Crystal record: Ti4Ir3 (P63/m)

The starting structure is a calculated one from the Open Quantum Materials Database.

The geometry is from r2SCAN (our DFT code, 500 eV cutoff) under symmetry constraints. Single-point runs followed with the hybrid HSE06 (our DFT code). Values from PBEsol (our DFT code) and the machine-learned potential PET-OMAD-S follow a separate relaxation.

Computing times, on virtual CPUs of a shared AMD EPYC server
Method | k-points | One run
r2SCAN (our DFT code) | 5×5×8 | 62 s on 1 CPU
r2SCAN (VASP) | 5×5×8 | not given
PBEsol (our DFT code) | 5×5×8 | 40 s on 1 CPU
r2SCAN+SOC (our DFT code) | 5×5×8 | 85 s on 2 CPUs
HSE06 (our DFT code) | 5×5×8 | 72 s on 12 CPUs
HSE12s (our DFT code) | 5×5×8 | 81 s on 12 CPUs
PET-OMAD-S | n/a | under 1 s on 1 CPU
One run is the wall time to compute the 14-atom cell from scratch, at fixed geometry with those k-points, plus any analysis of its bands, orbitals and charges, which differs between methods.

HSE06 tends to make a metal's bands too wide and its moments too large, so a GGA is often nearer to measurement. The density of states is a broadened average over interpolated bands, and can be 20% or more from the value at the Fermi level itself.

{"space_group": "P63/m (No. 176)", "abc_angstrom": [7.519, 7.519, 4.433], "angles": [90, 90, 120], "sites": [["Ti", "2d", 0.6667, 0.3333, 0.25], ["Ti", "6h", 0.2513, 0.0165, 0.25], ["Ir", "6h", 0.1035, 0.6361, 0.25]]}

At 0 K, PBEsol finds no imaginary vibration at the zone centre.

Formation energy (eV/atom): r2SCAN gives −0.785, PBEsol gives −0.704, PET-OMAD-S gives −0.706
Volume per atom (Å³): r2SCAN gives 15.50, PBEsol gives 15.18, PET-OMAD-S gives 15.08
Bulk modulus (GPa): PBEsol gives 198, PET-OMAD-S gives 190
Density of states within 0.4 eV of E_F (states/eV per atom): r2SCAN gives 0.60, HSE06 gives 0.44, PBEsol gives 0.69
Shear modulus (GPa): PBEsol gives 72, PET-OMAD-S gives 68
Debye temperature from elasticity (K): PBEsol gives 330, PET-OMAD-S gives 321
Highest phonon at Γ (cm⁻¹): PBEsol gives 308, PET-OMAD-S gives 323

It has no band gap in r2SCAN. It has none in HSE06 or HSE12s either.